Relaxed structures: La2ScAg

Films of La2ScAg with (110) faces were cut to different thicknesses. Each has the bulk's composition, and bare surfaces. The in-plane lattice was held at the bulk's, and all atoms relaxed.

The (110) surface of La2ScAg (P4mm), 5.0 Å film, relaxed in r2SCAN:
8
Lattice="8.9048 0 0 0 5.0784 0 0 0 15.5118" pbc="T T F"
La 8.775 2.539 6.326
Ag 6.829 0 6.644
Sc 5.276 2.539 6.638
La 2.761 0 6.777
La 2.761 2.539 8.735
Sc 5.276 0 8.874
Ag 6.829 2.539 8.867
La 8.775 0 9.185

The (110) surface of La2ScAg (P4mm), 5.0 Å film, relaxed in PBEsol:
8
Lattice="8.4658 0 0 0 5.023 0 0 0 15.5118" pbc="T T F"
La 0.006 2.511 6.38
La 2.565 0 6.646
Ag 6.522 0 6.669
Sc 4.918 2.511 6.663
Sc 4.918 0 8.849
Ag 6.522 2.511 8.842
La 2.565 2.511 8.866
La 0.006 0 9.131

The (110) surface of La2ScAg (P4mm), 10.0 Å film, relaxed in r2SCAN:
16
Lattice="8.9048 0 0 0 5.0784 0 0 0 20.5354" pbc="T T F"
La 8.694 2.539 6.33
La 2.845 0 6.556
Ag 6.694 0 6.645
Sc 5.252 2.539 6.849
La 2.675 2.539 8.798
La 0.121 0 8.986
Sc 5.232 0 9.048
Ag 6.866 2.539 9.094
Ag 6.866 0 11.441
La 0.121 2.539 11.549
Sc 5.232 2.539 11.488
La 2.675 0 11.738
Sc 5.252 0 13.687
Ag 6.694 2.539 13.891
La 2.845 2.539 13.979
La 8.694 0 14.206

The (110) surface of La2ScAg (P4mm), 10.0 Å film, relaxed in PBEsol:
16
Lattice="8.4658 0 0 0 5.023 0 0 0 20.5354" pbc="T T F"
La 8.35 2.511 6.347
La 2.633 0 6.651
Ag 6.389 0 6.666
Sc 4.962 2.511 6.803
La 2.552 2.511 8.879
La 0.136 0 9.017
Sc 4.929 0 9.067
Ag 6.534 2.511 9.064
Ag 6.534 0 11.471
La 0.136 2.511 11.519
Sc 4.929 2.511 11.469
La 2.552 0 11.657
Sc 4.962 0 13.732
La 2.633 2.511 13.884
Ag 6.389 2.511 13.869
La 8.35 0 14.189

The (110) surface of La2ScAg (P4mm), 15.1 Å film, relaxed in r2SCAN:
24
Lattice="8.9048 0 0 0 5.0784 0 0 0 25.559" pbc="T T F"
La 8.699 2.539 6.368
La 2.82 0 6.57
Ag 6.704 0 6.613
Sc 5.237 2.539 6.728
La 2.736 2.539 8.786
La 0.141 0 9.006
Sc 5.254 0 9.003
Ag 6.779 2.539 9.028
Ag 6.717 0 11.489
La 8.859 2.539 11.461
Sc 5.292 2.539 11.552
La 2.781 0 11.662
La 2.781 2.539 13.897
Sc 5.292 0 14.007
La 8.859 0 14.098
Ag 6.717 2.539 14.07
Ag 6.779 0 16.53
La 0.141 2.539 16.553
Sc 5.254 2.539 16.556
La 2.736 0 16.773
Sc 5.237 0 18.83
Ag 6.704 2.539 18.946
La 2.82 2.539 18.989
La 8.699 0 19.191

The (110) surface of La2ScAg (P4mm), 15.1 Å film, relaxed in PBEsol:
24
Lattice="8.4658 0 0 0 5.023 0 0 0 25.559" pbc="T T F"
La 8.348 2.511 6.393
La 2.62 0 6.673
Ag 6.374 0 6.669
Sc 4.927 2.511 6.744
La 2.576 2.511 8.914
La 0.155 0 9.031
Ag 6.482 2.511 9.015
Sc 4.948 0 9.067
La 0.04 2.511 11.459
Sc 4.962 2.511 11.518
La 2.636 0 11.624
Ag 6.428 0 11.551
La 2.636 2.511 13.935
Sc 4.962 0 14.041
Ag 6.428 2.511 14.008
La 0.04 0 14.1
Ag 6.482 0 16.544
La 0.155 2.511 16.528
Sc 4.948 2.511 16.492
La 2.576 0 16.645
Sc 4.927 0 18.815
La 2.62 2.511 18.886
Ag 6.374 2.511 18.89
La 8.348 0 19.166

The (110) surface of La2ScAg (P4mm), 20.1 Å film, relaxed in r2SCAN:
32
Lattice="8.9048 0 0 0 5.0784 0 0 0 30.5826" pbc="T T F"
La 8.698 2.539 6.35
La 2.821 0 6.521
Ag 6.7 0 6.574
Sc 5.24 2.539 6.707
La 2.741 2.539 8.765
La 0.129 0 8.978
Sc 5.244 0 8.967
Ag 6.779 2.539 9.011
Ag 6.719 0 11.448
Sc 5.285 2.539 11.513
La 8.856 2.539 11.468
La 2.775 0 11.643
La 2.811 2.539 13.899
Sc 5.305 0 13.967
La 8.881 0 14.071
Ag 6.676 2.539 14.058
Ag 6.676 0 16.525
La 8.881 2.539 16.512
Sc 5.305 2.539 16.615
La 2.811 0 16.683
La 2.775 2.539 18.939
Sc 5.285 0 19.07
La 8.856 0 19.114
Ag 6.719 2.539 19.135
Ag 6.779 0 21.572
La 0.129 2.539 21.604
Sc 5.244 2.539 21.616
La 2.741 0 21.818
Sc 5.24 0 23.875
Ag 6.7 2.539 24.009
La 2.821 2.539 24.062
La 8.698 0 24.232

The (110) surface of La2ScAg (P4mm), 20.1 Å film, relaxed in PBEsol:
32
Lattice="8.4658 0 0 0 5.023 0 0 0 30.5826" pbc="T T F"
La 8.345 2.511 6.404
La 2.612 0 6.664
Ag 6.372 0 6.665
Sc 4.923 2.511 6.747
La 2.578 2.511 8.912
La 0.142 0 9.039
Ag 6.476 2.511 9.02
Sc 4.938 0 9.059
La 0.044 2.511 11.481
Sc 4.95 2.511 11.494
La 2.625 0 11.642
Ag 6.418 0 11.558
La 2.658 2.511 13.969
Ag 6.402 2.511 13.97
La 0.048 0 14.099
Sc 4.976 0 14.056
La 0.048 2.511 16.483
Sc 4.976 2.511 16.527
La 2.658 0 16.613
Ag 6.402 0 16.612
La 2.625 2.511 18.94
Ag 6.418 2.511 19.025
La 0.044 0 19.101
Sc 4.95 0 19.089
La 0.142 2.511 21.543
Sc 4.938 2.511 21.523
Ag 6.476 0 21.563
La 2.578 0 21.67
Sc 4.923 0 23.835
La 2.612 2.511 23.919
Ag 6.372 2.511 23.918
La 8.345 0 24.178
